Relaxed structures: LuNbP2I2

Biaxial strain was applied to LuNbP2I2 in the (100) plane. Positive strain is tensile. Indices refer to the conventional cell of the ordered crystal (Pm). The atoms and the rest of the lattice relaxed, so that the only stress is the imposed one.

LuNbP2I2 (Pm), relaxed in PBE+D3(BJ) (VASP):
{"group": "Pm", "cell": {"a": 6.194, "b": 3.81, "c": 6.699, "beta": 90.25}, "sites": [["I", "1a", 0.719, 0, 0.3421], ["I", "1b", 0.7099, 0.5, 0.8286], ["Lu", "1a", 0.0348, 0, 0.0024], ["Nb", "1b", 0.0535, 0.5, 0.4902], ["P", "1a", 0.2323, 0, 0.6413], ["P", "1b", 0.2505, 0.5, 0.1953]]}

LuNbP2I2 (Pm), +1.5% biaxial strain in the (100) plane, relaxed in PBE+D3(BJ) (VASP):
{"group": "Pm", "cell": {"a": 6.155, "b": 3.867, "c": 6.799, "beta": 90.29}, "sites": [["I", "1a", 0.7205, 0, 0.3419], ["I", "1b", 0.7127, 0.5, 0.8286], ["Lu", "1a", 0.0369, 0, 0.003], ["Nb", "1b", 0.0544, 0.5, 0.4898], ["P", "1a", 0.2276, 0, 0.6401], ["P", "1b", 0.2478, 0.5, 0.1965]]}

LuNbP2I2 (Pm), +3% biaxial strain in the (100) plane, relaxed in PBE+D3(BJ) (VASP):
{"group": "Pm", "cell": {"a": 6.113, "b": 3.924, "c": 6.9, "beta": 90.33}, "sites": [["I", "1a", 0.722, 0, 0.3416], ["I", "1b", 0.7154, 0.5, 0.8288], ["Lu", "1a", 0.0391, 0, 0.0037], ["Nb", "1b", 0.0554, 0.5, 0.4895], ["P", "1a", 0.2229, 0, 0.6389], ["P", "1b", 0.2452, 0.5, 0.1975]]}

LuNbP2I2 (Pm), +4.5% biaxial strain in the (100) plane, relaxed in PBE+D3(BJ) (VASP):
{"group": "Pm", "cell": {"a": 6.068, "b": 3.981, "c": 7.0, "beta": 90.4}, "sites": [["I", "1a", 0.7234, 0, 0.3412], ["I", "1b", 0.718, 0.5, 0.8291], ["Lu", "1a", 0.0413, 0, 0.0043], ["Nb", "1b", 0.0566, 0.5, 0.4891], ["P", "1a", 0.2182, 0, 0.6377], ["P", "1b", 0.2425, 0.5, 0.1986]]}

LuNbP2I2 (Pm), +4.5% biaxial strain in the (100) plane, other dimensions held, relaxed in PBE+D3(BJ) (VASP):
{"group": "Pm", "cell": {"a": 6.194, "b": 3.981, "c": 7.0, "beta": 90.26}, "sites": [["I", "1a", 0.7275, 0, 0.3421], ["I", "1b", 0.7223, 0.5, 0.8298], ["Lu", "1a", 0.0399, 0, 0.0042], ["Nb", "1b", 0.0566, 0.5, 0.4888], ["P", "1a", 0.2149, 0, 0.6372], ["P", "1b", 0.2387, 0.5, 0.1979]]}
